Ag2ZnIn2S5 (P3m1)

This crystal was built from Ag2HgIn2S5 (P3m1; itself made from Cd4HgSe5 by substitution) by replacing Hg by Zn.

Method
Structure relaxed by PBE+D3(BJ) in the program GPAW.

Computing times, on virtual CPUs of a shared server
Method | k-points | One run
PBE+D3(BJ) (GPAW) | 8×8×1 | 6.9 min on 8 CPUs
One run is the wall time to compute the 20-atom cell from scratch, at fixed geometry with those k-points, plus any analysis of its bands, orbitals and charges, which differs between methods.

A machine-learned potential finds that this structure, once disturbed, distorts and gains at least 14 meV per atom. The density of states is a broadened average over interpolated bands, and can be 20% or more from the value at the Fermi level itself. The formation energy's elemental references include the S8 molecule.

Structure
The crystal is trigonal (P3m1). Its primitive cell in fractional coordinates:
a, b, c = 3.959, 3.959, 35.749 Å; α, β, γ = 90°, 90°, 120°
S 0 0 0.9924
S 0 0 0.2438
S 0 0 0.4345
S 0 0 0.6288
S 0 0 0.8098
S 0.3333 0.6667 0.1451
S 0.3333 0.6667 0.3391
S 0.3333 0.6667 0.5299
S 0.3333 0.6667 0.7236
S 0.3333 0.6667 0.9078
Ag 0 0 0.3208
Ag 0 0 0.5013
Ag 0 0 0.7011
Ag 0.3333 0.6667 0.4096
In 0 0 0.101
In 0 0 0.8786
In 0.3333 0.6667 0.2125
In 0.3333 0.6667 0.5966
Zn 0.3333 0.6667 0.7855
Zn 0.3333 0.6667 0.9881

Properties
Method | Formation energy (eV/atom) | Volume per atom (Å³) | Density of states within 0.4 eV of E_F (states/eV per atom)
PBE+D3(BJ) | −0.347 | 24.27 | 0.31

It has no band gap in PBE+D3(BJ), and the states at the Fermi level are mainly S p and Ag d.